Relaxed structures: InGaAl3P5

In InGaAl3P5, every P atom was replaced by N, As or Sb. Each began in the structure of InGaAl3P5, and the atoms and the lattice relaxed within its symmetry.

InGaAl3P5 (R3m), relaxed in PBEsol (our DFT code):
{"group": "R3m", "cell": {"a": 3.918, "c": 48.118}, "sites": [["Al", "3a", 0, 0, 0.1993], ["Al", "3a", 0, 0, 0.4024], ["Al", "3a", 0, 0, 0.8008], ["Ga", "3a", 0, 0, 0.5976], ["In", "3a", 0, 0, 0.9994], ["P", "3a", 0, 0, 0.1501], ["P", "3a", 0, 0, 0.3536], ["P", "3a", 0, 0, 0.5485], ["P", "3a", 0, 0, 0.7516], ["P", "3a", 0, 0, 0.9468]]}

InGaAl3P5 (R3m), relaxed in r2SCAN+rVV10 (our DFT code):
{"group": "R3m", "cell": {"a": 3.918, "c": 48.151}, "sites": [["Al", "3a", 0, 0, 0.1993], ["Al", "3a", 0, 0, 0.4024], ["Al", "3a", 0, 0, 0.8008], ["Ga", "3a", 0, 0, 0.5975], ["In", "3a", 0, 0, 0.9994], ["P", "3a", 0, 0, 0.1501], ["P", "3a", 0, 0, 0.3537], ["P", "3a", 0, 0, 0.5484], ["P", "3a", 0, 0, 0.7516], ["P", "3a", 0, 0, 0.9467]]}

InGaAl3P5 (R3m), relaxed in LDA (CP2K):
{"group": "R3m", "cell": {"a": 3.89, "c": 47.79}, "sites": [["Al", "3a", 0, 0, 0.1992], ["Al", "3a", 0, 0, 0.5976], ["Al", "3a", 0, 0, 0.8007], ["Ga", "3a", 0, 0, 0.4024], ["In", "3a", 0, 0, 0.0006], ["P", "3a", 0, 0, 0.0533], ["P", "3a", 0, 0, 0.2484], ["P", "3a", 0, 0, 0.4516], ["P", "3a", 0, 0, 0.6463], ["P", "3a", 0, 0, 0.8499]]}

InGaAl3N5 (R3m), relaxed in r2SCAN (our DFT code):
{"group": "R3m", "cell": {"a": 3.188, "c": 39.51}, "sites": [["Al", "3a", 0, 0, 0.1975], ["Al", "3a", 0, 0, 0.4044], ["Al", "3a", 0, 0, 0.8009], ["Ga", "3a", 0, 0, 0.5954], ["In", "3a", 0, 0, 0.0001], ["N", "3a", 0, 0, 0.1498], ["N", "3a", 0, 0, 0.3574], ["N", "3a", 0, 0, 0.5459], ["N", "3a", 0, 0, 0.7531], ["N", "3a", 0, 0, 0.9453]]}

InGaAl3N5 (R3m), relaxed in PBEsol (our DFT code):
{"group": "R3m", "cell": {"a": 3.19, "c": 39.503}, "sites": [["Al", "3a", 0, 0, 0.1991], ["Al", "3a", 0, 0, 0.5956], ["Al", "3a", 0, 0, 0.8023], ["Ga", "3a", 0, 0, 0.4045], ["In", "3a", 0, 0, 0], ["N", "3a", 0, 0, 0.0546], ["N", "3a", 0, 0, 0.247], ["N", "3a", 0, 0, 0.454], ["N", "3a", 0, 0, 0.6427], ["N", "3a", 0, 0, 0.8502]]}

InGaAl3N5 (R3m), relaxed in r2SCAN+rVV10 (our DFT code):
{"group": "R3m", "cell": {"a": 3.182, "c": 39.454}, "sites": [["Al", "3a", 0, 0, 0.1976], ["Al", "3a", 0, 0, 0.4044], ["Al", "3a", 0, 0, 0.8009], ["Ga", "3a", 0, 0, 0.5954], ["In", "3a", 0, 0, 0.0001], ["N", "3a", 0, 0, 0.1498], ["N", "3a", 0, 0, 0.3574], ["N", "3a", 0, 0, 0.546], ["N", "3a", 0, 0, 0.7531], ["N", "3a", 0, 0, 0.9453]]}

InGaAl3N5 (R3m), relaxed in LDA (CP2K):
{"group": "R3m", "cell": {"a": 3.167, "c": 39.239}, "sites": [["Al", "3a", 0, 0, 0.1991], ["Al", "3a", 0, 0, 0.5954], ["Al", "3a", 0, 0, 0.8026], ["Ga", "3a", 0, 0, 0.4047], ["In", "3a", 0, 0, 0.9999], ["N", "3a", 0, 0, 0.0546], ["N", "3a", 0, 0, 0.2468], ["N", "3a", 0, 0, 0.4542], ["N", "3a", 0, 0, 0.6424], ["N", "3a", 0, 0, 0.8503]]}

InGaAl3As5 (R3m), relaxed in r2SCAN (our DFT code):
{"group": "R3m", "cell": {"a": 4.071, "c": 50.007}, "sites": [["Al", "3a", 0, 0, 0.1993], ["Al", "3a", 0, 0, 0.4024], ["Al", "3a", 0, 0, 0.8008], ["As", "3a", 0, 0, 0.15], ["As", "3a", 0, 0, 0.3536], ["As", "3a", 0, 0, 0.5484], ["As", "3a", 0, 0, 0.7516], ["As", "3a", 0, 0, 0.9469], ["Ga", "3a", 0, 0, 0.5976], ["In", "3a", 0, 0, 0.9996]]}

InGaAl3As5 (R3m), relaxed in PBEsol (our DFT code):
{"group": "R3m", "cell": {"a": 4.066, "c": 49.91}, "sites": [["Al", "3a", 0, 0, 0.1992], ["Al", "3a", 0, 0, 0.5977], ["Al", "3a", 0, 0, 0.8007], ["As", "3a", 0, 0, 0.0531], ["As", "3a", 0, 0, 0.2485], ["As", "3a", 0, 0, 0.4515], ["As", "3a", 0, 0, 0.6466], ["As", "3a", 0, 0, 0.85], ["Ga", "3a", 0, 0, 0.4023], ["In", "3a", 0, 0, 0.0005]]}

InGaAl3As5 (R3m), relaxed in r2SCAN+rVV10 (our DFT code):
{"group": "R3m", "cell": {"a": 4.058, "c": 49.863}, "sites": [["Al", "3a", 0, 0, 0.1993], ["Al", "3a", 0, 0, 0.4024], ["Al", "3a", 0, 0, 0.8008], ["As", "3a", 0, 0, 0.1501], ["As", "3a", 0, 0, 0.3536], ["As", "3a", 0, 0, 0.5484], ["As", "3a", 0, 0, 0.7515], ["As", "3a", 0, 0, 0.9469], ["Ga", "3a", 0, 0, 0.5976], ["In", "3a", 0, 0, 0.9995]]}

InGaAl3As5 (R3m), relaxed in LDA (CP2K):
{"group": "R3m", "cell": {"a": 4.037, "c": 49.559}, "sites": [["Al", "3a", 0, 0, 0.1993], ["Al", "3a", 0, 0, 0.4024], ["Al", "3a", 0, 0, 0.8008], ["As", "3a", 0, 0, 0.15], ["As", "3a", 0, 0, 0.3535], ["As", "3a", 0, 0, 0.5484], ["As", "3a", 0, 0, 0.7515], ["As", "3a", 0, 0, 0.9469], ["Ga", "3a", 0, 0, 0.5977], ["In", "3a", 0, 0, 0.9995]]}

InGaAl3Sb5 (R3m), relaxed in PBEsol (our DFT code):
{"group": "R3m", "cell": {"a": 4.399, "c": 53.876}, "sites": [["Al", "3a", 0, 0, 0.1997], ["Al", "3a", 0, 0, 0.4019], ["Al", "3a", 0, 0, 0.8007], ["Ga", "3a", 0, 0, 0.5982], ["In", "3a", 0, 0, 0.9994], ["Sb", "3a", 0, 0, 0.1501], ["Sb", "3a", 0, 0, 0.3527], ["Sb", "3a", 0, 0, 0.5489], ["Sb", "3a", 0, 0, 0.7512], ["Sb", "3a", 0, 0, 0.9473]]}

InGaAl3Sb5 (R3m), relaxed in r2SCAN+rVV10 (our DFT code):
{"group": "R3m", "cell": {"a": 4.397, "c": 53.918}, "sites": [["Al", "3a", 0, 0, 0.1993], ["Al", "3a", 0, 0, 0.5981], ["Al", "3a", 0, 0, 0.8003], ["Ga", "3a", 0, 0, 0.4019], ["In", "3a", 0, 0, 0.0006], ["Sb", "3a", 0, 0, 0.0528], ["Sb", "3a", 0, 0, 0.2488], ["Sb", "3a", 0, 0, 0.4511], ["Sb", "3a", 0, 0, 0.6473], ["Sb", "3a", 0, 0, 0.8499]]}

InGaAl3Sb5 (R3m), relaxed in LDA (CP2K):
{"group": "R3m", "cell": {"a": 4.359, "c": 53.404}, "sites": [["Al", "3a", 0, 0, 0.1996], ["Al", "3a", 0, 0, 0.4019], ["Al", "3a", 0, 0, 0.8007], ["Ga", "3a", 0, 0, 0.5982], ["In", "3a", 0, 0, 0.9994], ["Sb", "3a", 0, 0, 0.1501], ["Sb", "3a", 0, 0, 0.3527], ["Sb", "3a", 0, 0, 0.5489], ["Sb", "3a", 0, 0, 0.7512], ["Sb", "3a", 0, 0, 0.9473]]}

InGaAl3As5 (R3m), held on the lattice of InGaAl3P5, relaxed in r2SCAN (our DFT code):
{"group": "R3m", "cell": {"a": 3.927, "c": 48.256}, "sites": [["Al", "3a", 0, 0, 0.1993], ["Al", "3a", 0, 0, 0.4027], ["Al", "3a", 0, 0, 0.8009], ["As", "3a", 0, 0, 0.1501], ["As", "3a", 0, 0, 0.3539], ["As", "3a", 0, 0, 0.5483], ["As", "3a", 0, 0, 0.7517], ["As", "3a", 0, 0, 0.9466], ["Ga", "3a", 0, 0, 0.5975], ["In", "3a", 0, 0, 0.9991]]}

InGaAl3As5 (R3m), held on the lattice of InGaAl3P5, relaxed in PBEsol (our DFT code):
{"group": "R3m", "cell": {"a": 3.918, "c": 48.118}, "sites": [["Al", "3a", 0, 0, 0.1991], ["Al", "3a", 0, 0, 0.5973], ["Al", "3a", 0, 0, 0.8006], ["As", "3a", 0, 0, 0.0534], ["As", "3a", 0, 0, 0.2484], ["As", "3a", 0, 0, 0.4517], ["As", "3a", 0, 0, 0.6462], ["As", "3a", 0, 0, 0.85], ["Ga", "3a", 0, 0, 0.4024], ["In", "3a", 0, 0, 0.001]]}

InGaAl3As5 (R3m), held on the lattice of InGaAl3P5, relaxed in r2SCAN+rVV10 (our DFT code):
{"group": "R3m", "cell": {"a": 3.918, "c": 48.151}, "sites": [["Al", "3a", 0, 0, 0.1991], ["Al", "3a", 0, 0, 0.5973], ["Al", "3a", 0, 0, 0.8006], ["As", "3a", 0, 0, 0.0534], ["As", "3a", 0, 0, 0.2484], ["As", "3a", 0, 0, 0.4517], ["As", "3a", 0, 0, 0.6461], ["As", "3a", 0, 0, 0.8499], ["Ga", "3a", 0, 0, 0.4024], ["In", "3a", 0, 0, 0.001]]}

InGaAl3As5 (R3m), held on the lattice of InGaAl3P5, relaxed in LDA (CP2K):
{"group": "R3m", "cell": {"a": 3.89, "c": 47.79}, "sites": [["Al", "3a", 0, 0, 0.1993], ["Al", "3a", 0, 0, 0.4027], ["Al", "3a", 0, 0, 0.8009], ["As", "3a", 0, 0, 0.15], ["As", "3a", 0, 0, 0.3539], ["As", "3a", 0, 0, 0.5482], ["As", "3a", 0, 0, 0.7516], ["As", "3a", 0, 0, 0.9466], ["Ga", "3a", 0, 0, 0.5975], ["In", "3a", 0, 0, 0.9991]]}
